Relaxed structures: ZrVF6

In ZrVF6, every Zr atom was replaced by Ti or Hf. Each began in the structure of ZrVF6, and the atoms and the lattice relaxed within its symmetry.

TiVF6 (I4/mmm), spin-polarized, relaxed in PBEsol (VASP):
{"group": "I4/mmm", "cell": {"a": 5.472, "c": 7.743}, "sites": [["F", "4e", 0, 0, 0.2465], ["F", "8h", 0.2464, 0.2464, 0], ["Ti", "2a", 0, 0, 0], ["V", "2b", 0, 0, 0.5]]}

HfVF6 (I4/mmm), spin-polarized, relaxed in r2SCAN (VASP):
{"group": "I4/mmm", "cell": {"a": 5.731, "c": 8.102}, "sites": [["F", "4e", 0, 0, 0.2455], ["F", "8h", 0.2454, 0.2454, 0], ["Hf", "2a", 0, 0, 0], ["V", "2b", 0, 0, 0.5]]}

HfVF6 (I4/mmm), spin-polarized, relaxed in PBEsol (VASP):
{"group": "I4/mmm", "cell": {"a": 5.697, "c": 8.054}, "sites": [["F", "4e", 0, 0, 0.2473], ["F", "8h", 0.2472, 0.2472, 0], ["Hf", "2a", 0, 0, 0], ["V", "2b", 0, 0, 0.5]]}

TiVF6 (I4/mmm), held on the lattice of ZrVF6, spin-polarized, relaxed in r2SCAN (VASP):
{"group": "I4/mmm", "cell": {"a": 5.759, "c": 8.143}, "sites": [["F", "4e", 0, 0, 0.2371], ["F", "8h", 0.2372, 0.2372, 0], ["Ti", "2a", 0, 0, 0], ["V", "2b", 0, 0, 0.5]]}

TiVF6 (I4/mmm), held on the lattice of ZrVF6, spin-polarized, relaxed in PBEsol (VASP):
{"group": "I4/mmm", "cell": {"a": 5.714, "c": 8.077}, "sites": [["F", "4e", 0, 0, 0.2419], ["F", "8h", 0.2417, 0.2417, 0], ["Ti", "2a", 0, 0, 0], ["V", "2b", 0, 0, 0.5]]}
